Computed properties of La4Y2SnSiC2 (I4/mmm)

This crystal was modelled from Y3SnC (Pm-3m) by replacing 50% of the Sn by Ge in an ordered pattern, then replacing Ge by Si, then replacing 66.7% of the Y by La in an ordered pattern.

Method
Our DFT code relaxed the cell in r2SCAN, with our DFT code's soft PAW datasets, plane waves to 500 eV, Gaussian smearing of 0.1 eV. A copy was also relaxed with the hybrid HSE06 (our DFT code) and PBEsol (our DFT code).

Computing times, on virtual CPUs of a shared AMD EPYC server
Method | k-points | One run
r2SCAN (our DFT code) | 6×6×6 | 58 s on 1 CPU
r2SCAN (VASP) | 6×6×6 | not given
PBEsol (our DFT code) | 6×6×6 | 35 s on 1 CPU
LAK (VASP) | 6×6×6 | not given
HSE06 (our DFT code) | 6×6×6 | 55 s on 8 CPUs
HISS (our DFT code) | 6×6×6 | 59 s on 8 CPUs
One run is the wall time to compute the 10-atom cell from scratch, at fixed geometry with those k-points, plus any analysis of its bands, orbitals and charges, which differs between methods.

A machine-learned potential finds that this structure, once disturbed, distorts and gains at least 11 meV per atom. The formation energy's elemental references include diamond-cubic C. HSE06 tends to make a metal's bands too wide and its moments too large, so a GGA is often nearer to measurement. The density of states is a broadened average over interpolated bands, and can be 20% or more from the value at the Fermi level itself.

Structure
The crystal is tetragonal (I4/mmm). Its primitive cell in POSCAR format:
La4Y2SnSiC2
1.0
4.8983 0 5.1762
0 5.1762 5.1762
0 -5.1762 5.1762
C Y La Si Sn
2 2 4 1 1
Direct
0.5 0.25 0.75
0.5 0.75 0.25
0 0.5 0
0 0 0.5
0.5 0 0
0.5 0.5 0.5
0.5 0 0.5
0.5 0.5 0
0 0 0
0 0.5 0.5

Stability
At 0 K, r2SCAN finds it unstable, with imaginary vibration at the zone centre (down to 37i cm⁻¹).

Properties
Property | r2SCAN | HSE06 | PBEsol
Formation energy (eV/atom) | −0.547 | −0.507 | −0.429
Volume per atom (Å³) | 26.25 | 26.11 | 25.22
Bulk modulus (GPa) | n/a | 73 | 73
Density of states within 0.4 eV of E_F (states/eV per atom) | 0.50 | 0.42 | 0.54

It has no band gap in r2SCAN, and the states at the Fermi level are mainly La d and Y d. It has none in HSE06 or HISS either. LDA in the program GPAW has no result, as it didn't converge within the allowed steps.